Triclinic NiBiAsO5 from first principles

The starting structure is Materials Project mp-557209.

VASP relaxed the atoms and the lattice in PBE+U, with PBE PAW potentials (O, Ni_pv, As, Bi), a 520 eV cutoff, Gaussian smearing of 0.05 eV, U = 6.2 eV on Ni d and 5×4×4 k-points along the computed cell's own vectors. r2SCAN was run once at that geometry, with no U, from the same starting spins. The spins are collinear and spin–orbit coupling is left out, so no moment has an orbital part. An atom's moment is the part within a sphere round it, so the atoms' moments needn't add up to the cell's. In a test, such moments on V to Ni lay typically 0.2 to 0.4 μB from measured ordered moments. In a test, a search of spin orders like the one below ended with antiparallel spins for three in four known antiferromagnets, and with parallel ones for seven in eight ferromagnets.

Computing times, on virtual CPUs of a shared server
Method | k-points | Work | Runs | Total CPU time
PBE+U (VASP) | 5×4×4 | 1 cell of 16 atoms, relaxed | 5 | 1.8 h
r2SCAN (VASP) | 5×4×4 | 1 cell of 16 atoms, fixed geometry | 1 | 40 min
A total includes any relaxation, mostly from another method's geometry, and further runs for band edges, spin states, other properties or references, whose cells and meshes can differ.

The PBE+U formation energy is against the pure elements, each relaxed by the same method but with no U on Ni. It includes the fitted corrections of Wang et al. (2021) that the Materials Project uses: −0.687 eV for each O and −2.541 eV for each Ni. In a test on known compounds, such values lay typically 0.05 eV per atom from measured enthalpies, and over 0.18 in one case of ten. It doesn't show whether the crystal is stable against other compounds.

The crystal is triclinic (P-1). Its 16-atom cell in POSCAR format:
NiBiAsO5
1.0
5.3283 -0.0189 0.0057
-0.7047 6.7856 -0.0054
-2.0325 -2.7425 6.0431
O Ni As Bi
10 2 2 2
Direct
0.7702 0.4966 0.0466
0.2298 0.5034 0.9534
0.2684 0.3485 0.2735
0.7316 0.6515 0.7265
0.5796 0.7748 0.3734
0.4204 0.2252 0.6266
0.0832 0.9165 0.2034
0.9168 0.0835 0.7966
0.868 0.238 0.4315
0.132 0.762 0.5685
0.8331 0.3657 0.7376
0.1669 0.6343 0.2624
0.8409 0.8127 0.6096
0.1591 0.1873 0.3904
0.3996 0.2344 0.9626
0.6004 0.7656 0.0374

Spin moments in μB, in the same order of atoms:
PBE+U: 0.00 0.00 −0.02 0.02 −0.01 0.01 −0.02 0.02 0.02 −0.02 1.80 −1.80 0.00 0.00 0.00 0.00
r2SCAN: 0.01 −0.01 −0.03 0.03 −0.02 0.02 −0.03 0.03 0.04 −0.04 1.70 −1.70 0.00 0.00 0.00 0.00

Net spin moment of the 16-atom cell: PBE+U gives 0.00 μB, r2SCAN gives 0.00 μB
Formation energy: PBE+U gives −1.653 eV/atom
Volume: PBE+U gives 13.65 Å³ per atom

In PBE+U the state given has antiparallel spins that cancel, and a gap at the computed k-points. Its spins started with sizes of 3 μB on Ni. The crystal was first relaxed from a start with parallel spins, and one other pattern of signs was then tried at that geometry. That lay 3 meV per atom of Ni below the first state, so it was relaxed in its turn and is the one given. The first had parallel spins, with a net moment of 4.00 μB for this cell. So small a difference leaves the true order open. The relaxation kept the symmetry of the atoms and their starting spins. Any distortions of under 0.02 Å were then averaged out.